Orthorhombic Cr3BSb from first principles

The starting structure is that of Cr3CP (Cmcm), with C replaced by B, and P replaced by Sb.

VASP relaxed the atoms and the lattice in PBE, with PBE PAW potentials (B, Cr_pv, Sb), a 520 eV cutoff, Gaussian smearing of 0.1 eV and 9×4×3 k-points along the computed cell's own vectors. The spins are collinear and spin–orbit coupling is left out, so no moment has an orbital part. An atom's moment is the part within a sphere round it, so the atoms' moments needn't add up to the cell's. In a test, such moments on V to Ni lay typically 0.2 to 0.4 μB from measured ordered moments. In a test, a search of spin orders like the one below ended with antiparallel spins for three in four known antiferromagnets, and with parallel ones for seven in eight ferromagnets.

Computing times, on virtual CPUs of a shared Intel Xeon server
Method | k-points | Work | Runs | Total CPU time
PBE (VASP) | 9×4×3 | 1 cell of 20 atoms, relaxed | 18 | 15 h
A total includes any relaxation, mostly from another method's geometry, and further runs for band edges, spin states, other properties or references, whose cells and meshes can differ.

The PBE formation energy is against the pure elements, each relaxed by the same method, and has no fitted corrections. In a test on known compounds, such values lay typically 0.05 eV per atom from measured enthalpies, and over 0.18 in one case of ten.

The crystal is orthorhombic (Cmcm). Its 20-atom cell in JSON:
{"lattice_angstrom": [[3.0271, 0.0, 0.0], [0.0, 0.0, 8.0177], [0.0, -10.9602, 0.0]], "species": ["B", "B", "B", "B", "Cr", "Cr", "Cr", "Cr", "Cr", "Cr", "Cr", "Cr", "Cr", "Cr", "Cr", "Cr", "Sb", "Sb", "Sb", "Sb"], "fractional": [[0.0, 0.0, 0.0], [0.0, 0.5, 0.0], [0.5, 0.0, 0.5], [0.5, 0.5, 0.5], [0.5, 0.9517, 0.1216], [0.5, 0.0483, 0.8784], [0.5, 0.5483, 0.1216], [0.5, 0.4517, 0.8784], [0.5, 0.75, 0.4796], [0.5, 0.25, 0.5204], [0.0, 0.9517, 0.6216], [0.0, 0.0483, 0.3784], [0.0, 0.5483, 0.6216], [0.0, 0.4517, 0.3784], [0.0, 0.75, 0.9796], [0.0, 0.25, 0.0204], [0.5, 0.75, 0.7642], [0.5, 0.25, 0.2358], [0.0, 0.75, 0.2642], [0.0, 0.25, 0.7358]]}

Spin moments in μB, in the same order of atoms:
PBE: −0.05 −0.05 0.05 0.05 1.34 1.34 1.34 1.34 1.68 1.68 −1.34 −1.34 −1.34 −1.34 −1.68 −1.68 0.03 0.03 −0.03 −0.03

Property | Method and value
Net spin moment of the 20-atom cell | PBE gives 0.00 μB
Formation energy | PBE gives 0.150 eV/atom
Volume | PBE gives 13.30 Å³ per atom

In PBE the state given has antiparallel spins that cancel, and no gap or one of under 0.1 eV. Its spins started with sizes of 3 μB on Cr. The cell was doubled to hold this order. The crystal was first relaxed from a start with parallel spins, and two other patterns of signs were then tried at that geometry. The lower lay 12 meV per atom of Cr below the first state, so it was relaxed in its turn and is the one given. The first had parallel spins, with a net moment of 8.86 μB for this cell. An order that wasn't tried may lie lower. The relaxation kept the symmetry of the atoms and their starting spins. Any distortions of under 0.02 Å were then averaged out.

As the formation energy is positive, the crystal is unstable against its elements in this method.